Magnetic moments of ErGd2Pt2Al9 (Immm)

The starting structure is that of Er3Pt2Ga9 (Immm), with the Er on one of its sites replaced by Gd, and Ga replaced by Al.

VASP relaxed the atoms and the lattice in PBE+U, with PBE PAW potentials (Al, Gd, Er_3, Pt), a 520 eV cutoff, Gaussian smearing of 0.1 eV, U = 6 eV on Gd f and 7×7×7 k-points along the computed cell's own vectors. The spins are collinear and spin–orbit coupling is left out, so no moment has an orbital part. An atom's moment is the part within a sphere round it, so the atoms' moments needn't add up to the cell's. In a test, a search of spin orders like the one below ended with antiparallel spins for three in four known antiferromagnets, and with parallel ones for seven in eight ferromagnets.

Computing times, on virtual CPUs of a shared server
Method | k-points | Work | Runs | Total CPU time
PBE+U (VASP) | 7×7×7 | 1 cell of 14 atoms, relaxed | 7 | 31 h
A total includes any relaxation, mostly from another method's geometry, and further runs for band edges, spin states, other properties or references, whose cells and meshes can differ.

The 4f electrons of Er are frozen in the core, as in Er³⁺, so no computed moment includes theirs. By Hund's rules the free ion has 9 μB, from spin and orbit together, and a crystal's field can lower that. The PBE+U formation energy is against the pure elements, each relaxed by the same method, and has no fitted corrections. In a test on known compounds, such values lay typically 0.05 eV per atom from measured enthalpies, and over 0.18 in one case of ten. It doesn't show whether the crystal is stable against other compounds.

The crystal is orthorhombic, Immm (No. 71), with a = 4.274 Å, b = 10.058 Å, c = 12.364 Å. These and the sites are of the conventional cell, and the computed one has 14 atoms.

Element | Site | Position | Spin moment in PBE+U, without the 4f electrons of Er (μB)
Al | 2d | 0, 1/2, 0 | 0.00
Al | 8l | 0, 0.3694, 0.3407 | −0.01
Al | 8l | 0, 0.2811, 0.1264 | −0.01
Gd | 4i | 0, 0, 0.3101 | 6.92
Er | 2a | 0, 0, 0 | 0.00
Pt | 4h | 0, 0.2111, 1/2 | 0.00

Net spin moment of the 14-atom cell, without the 4f electrons of Er: PBE+U gives 14.40 μB
Formation energy: PBE+U gives −0.682 eV/atom
Volume: PBE+U gives 18.98 Å³ per atom

In PBE+U the state given has parallel spins, and no gap or one of under 0.1 eV. Its spins started with sizes of 7 μB on Gd. The crystal was first relaxed from a start with parallel spins, and two other patterns of signs were then tried at that geometry. The first state is the one given. The nearest other had antiparallel spins that cancel, and lay within 1 meV per atom of Gd of it, above or below. So small a difference leaves the true order open. The relaxation kept the symmetry of the atoms and their starting spins. Any distortions of under 0.02 Å were then averaged out.